Crystal record: Cs2TiTeO6 (Fm-3m)

Cs2TiTeO6 was built from K2TiTeO6 (Fm-3m) by replacing K by Cs.

We optimised the atoms and lattice with plane-wave r2SCAN in VASP, keeping the symmetry. For comparison we relaxed it with the hybrid HSE06 (VASP) and PBEsol (VASP).

Computing times, on virtual CPUs of a shared Intel Xeon server
Method | k-points | One run
r2SCAN (VASP) | 5×5×5 | 1.9 min on 1 CPU
PBEsol (VASP) | 5×5×5 | 41 s on 1 CPU
mBJ (VASP) | 5×5×5 | 5.5 min on 1 CPU
mBEEF (VASP) | 5×5×5 | 3.9 min on 1 CPU
HSE06 (VASP) | 3×3×3 | 7.1 min on 4 CPUs
DD-r2SCANH (VASP) | 3×3×3 | 7.4 min on 2 CPUs
One run is the wall time to compute the 10-atom cell from scratch, at fixed geometry with those k-points, plus any analysis of its bands, orbitals and charges, which differs between methods. One run of DD-r2SCANH (VASP) leaves out the run for its permittivity. Semilocal runs correct the energies, forces and stresses of HSE06 (VASP) for a coarse k-mesh, and a single run's time leaves them out.

A machine-learned potential finds that this structure, once disturbed, distorts and gains at least 235 meV per atom. Spin-orbit coupling is left out of the properties listed below, though the crystal holds Te. Optical values are for the mean permittivity over polarisations, from direct transitions, broadened by 0.1 eV or more, and lack excitons, local fields and phonons. They have a k-mesh of their own (10×10×10), which can leave them a few per cent off. For HSE06 they come from its own bands, often on a coarser mesh. The onset of absorption is not the band gap. In tests on known crystals, it was typically 23% too low in PBEsol and 8% too low in r2SCAN, but 9% too high with the hybrid HSE06. In tests on transparent crystals, the index at 589 nm was typically 11% too high in PBEsol and 6% too high in r2SCAN, and 3 or 4% off with the hybrid HSE06. The HSE06 k-mesh is coarse, which can put its gap about 0.05 eV off.

Property | Method and value
Band gap (eV) | r2SCAN gives 1.03, HSE06 gives 1.99, PBEsol gives 0.60
Formation energy (eV/atom) | r2SCAN gives −1.774, HSE06 gives −1.573, PBEsol gives −1.711
Volume per atom (Å³) | r2SCAN gives 13.58, HSE06 gives 13.31, PBEsol gives 13.42
Onset of strong absorption (10 per μm), in eV | r2SCAN gives 2.35, HSE06 gives 3.42, PBEsol gives 1.91
Reflectance at 589 nm (%) | r2SCAN gives 25.6, HSE06 gives 16.6, PBEsol gives 27.2

In r2SCAN the gap is indirect; the valence edge is mainly O p and Cs p; the conduction edge is mainly Ti d and Te s. In GPAW, PBEsol gives a band gap of 0.69 eV (while in VASP it gives 0.60 eV).

At 0 K, PBEsol finds it unstable, with imaginary vibration at the zone centre (down to 134i cm⁻¹).

data_Cs2TiTeO6
_symmetry_space_group_name_H-M 'Fm-3m'
_symmetry_Int_Tables_number 225
_cell_length_a 8.159
_cell_length_b 8.159
_cell_length_c 8.159
_cell_angle_alpha 90
_cell_angle_beta 90
_cell_angle_gamma 90
loop_
_atom_site_label
_atom_site_fract_x
_atom_site_fract_y
_atom_site_fract_z
O1 0 0 0.255
Cs1 0.25 0.25 0.25
Ti1 0 0 0
Te1 0 0 0.5